Relaxed structures: Si2Te

Hydrostatic pressure was applied to Si2Te. The atoms and the lattice relaxed at each pressure.

Si2Te (Cmcm), relaxed in optB88-vdW (VASP):
{"group": "Cmcm", "cell": {"a": 4.001, "b": 20.341, "c": 3.873}, "sites": [["Si", "4c", 0, 0.0337, 0.75], ["Si", "4c", 0, 0.402, 0.25], ["Te", "4c", 0, 0.3198, 0.75]]}

Si2Te (Cmcm), relaxed in SCAN+rVV10 (VASP):
{"group": "Cmcm", "cell": {"a": 3.969, "b": 20.33, "c": 3.826}, "sites": [["Si", "4c", 0, 0.0337, 0.25], ["Si", "4c", 0, 0.4028, 0.75], ["Te", "4c", 0, 0.3216, 0.25]]}

Si2Te (Cmcm), relaxed in LDA (CP2K):
{"group": "Cmcm", "cell": {"a": 3.925, "b": 19.819, "c": 3.809}, "sites": [["Si", "4c", 0, 0.0341, 0.75], ["Si", "4c", 0, 0.401, 0.25], ["Te", "4c", 0, 0.3172, 0.75]]}

Si2Te (Cmcm), at 2 GPa, relaxed in r2SCAN+rVV10 (our DFT code):
{"group": "Cmcm", "cell": {"a": 3.933, "b": 19.754, "c": 3.809}, "sites": [["Si", "4c", 0, 0.0344, 0.75], ["Si", "4c", 0, 0.4003, 0.25], ["Te", "4c", 0, 0.3171, 0.75]]}

Si2Te (Cmcm), at 2 GPa, relaxed in rVV10 (our DFT code):
{"group": "Cmcm", "cell": {"a": 3.961, "b": 19.799, "c": 3.865}, "sites": [["Si", "4c", 0, 0.0344, 0.75], ["Si", "4c", 0, 0.3997, 0.25], ["Te", "4c", 0, 0.3152, 0.75]]}

Si2Te (Cmcm), at 2 GPa, relaxed in optB88-vdW (VASP):
{"group": "Cmcm", "cell": {"a": 3.952, "b": 19.748, "c": 3.848}, "sites": [["Si", "4c", 0, 0.0344, 0.75], ["Si", "4c", 0, 0.3998, 0.25], ["Te", "4c", 0, 0.3152, 0.75]]}

Si2Te (Cmcm), at 2 GPa, relaxed in SCAN+rVV10 (VASP):
{"group": "Cmcm", "cell": {"a": 3.929, "b": 19.746, "c": 3.803}, "sites": [["Si", "4c", 0, 0.0343, 0.75], ["Si", "4c", 0, 0.4008, 0.25], ["Te", "4c", 0, 0.3173, 0.75]]}

Si2Te (Cmcm), at 4 GPa, relaxed in r2SCAN+rVV10 (our DFT code):
{"group": "Cmcm", "cell": {"a": 3.895, "b": 19.375, "c": 3.789}, "sites": [["Si", "4c", 0, 0.0348, 0.75], ["Si", "4c", 0, 0.3989, 0.25], ["Te", "4c", 0, 0.3143, 0.75]]}

Si2Te (Cmcm), at 4 GPa, relaxed in rVV10 (our DFT code):
{"group": "Cmcm", "cell": {"a": 3.915, "b": 19.47, "c": 3.839}, "sites": [["Si", "4c", 0, 0.0347, 0.25], ["Si", "4c", 0, 0.3985, 0.75], ["Te", "4c", 0, 0.3128, 0.25]]}

Si2Te (Cmcm), at 4 GPa, relaxed in optB88-vdW (VASP):
{"group": "Cmcm", "cell": {"a": 3.906, "b": 19.392, "c": 3.824}, "sites": [["Si", "4c", 0, 0.0348, 0.75], ["Si", "4c", 0, 0.3984, 0.25], ["Te", "4c", 0, 0.3125, 0.75]]}

Si2Te (Cmcm), at 4 GPa, relaxed in SCAN+rVV10 (VASP):
{"group": "Cmcm", "cell": {"a": 3.889, "b": 19.304, "c": 3.786}, "sites": [["Si", "4c", 0, 0.0349, 0.75], ["Si", "4c", 0, 0.3988, 0.25], ["Te", "4c", 0, 0.3137, 0.75]]}

Si2Te (Cmcm), at 8 GPa, relaxed in r2SCAN+rVV10 (our DFT code):
{"group": "Cmcm", "cell": {"a": 3.819, "b": 18.878, "c": 3.753}, "sites": [["Si", "4c", 0, 0.0352, 0.75], ["Si", "4c", 0, 0.3969, 0.25], ["Te", "4c", 0, 0.3105, 0.75]]}

Si2Te (Cmcm), at 8 GPa, relaxed in rVV10 (our DFT code):
{"group": "Cmcm", "cell": {"a": 3.83, "b": 19.04, "c": 3.795}, "sites": [["Si", "4c", 0, 0.0348, 0.25], ["Si", "4c", 0, 0.397, 0.75], ["Te", "4c", 0, 0.3096, 0.25]]}

Si2Te (Cmcm), at 8 GPa, relaxed in optB88-vdW (VASP):
{"group": "Cmcm", "cell": {"a": 3.819, "b": 18.95, "c": 3.782}, "sites": [["Si", "4c", 0, 0.035, 0.75], ["Si", "4c", 0, 0.3967, 0.25], ["Te", "4c", 0, 0.309, 0.75]]}

Si2Te (Cmcm), at 8 GPa, relaxed in SCAN+rVV10 (VASP):
{"group": "Cmcm", "cell": {"a": 3.813, "b": 18.763, "c": 3.753}, "sites": [["Si", "4c", 0, 0.0353, 0.75], ["Si", "4c", 0, 0.3968, 0.25], ["Te", "4c", 0, 0.3094, 0.75]]}

Si2Te (Cmcm), at 8 GPa, relaxed in LDA (CP2K):
{"group": "Cmcm", "cell": {"a": 3.747, "b": 18.668, "c": 3.73}, "sites": [["Si", "4c", 0, 0.0349, 0.75], ["Si", "4c", 0, 0.3963, 0.25], ["Te", "4c", 0, 0.3078, 0.75]]}
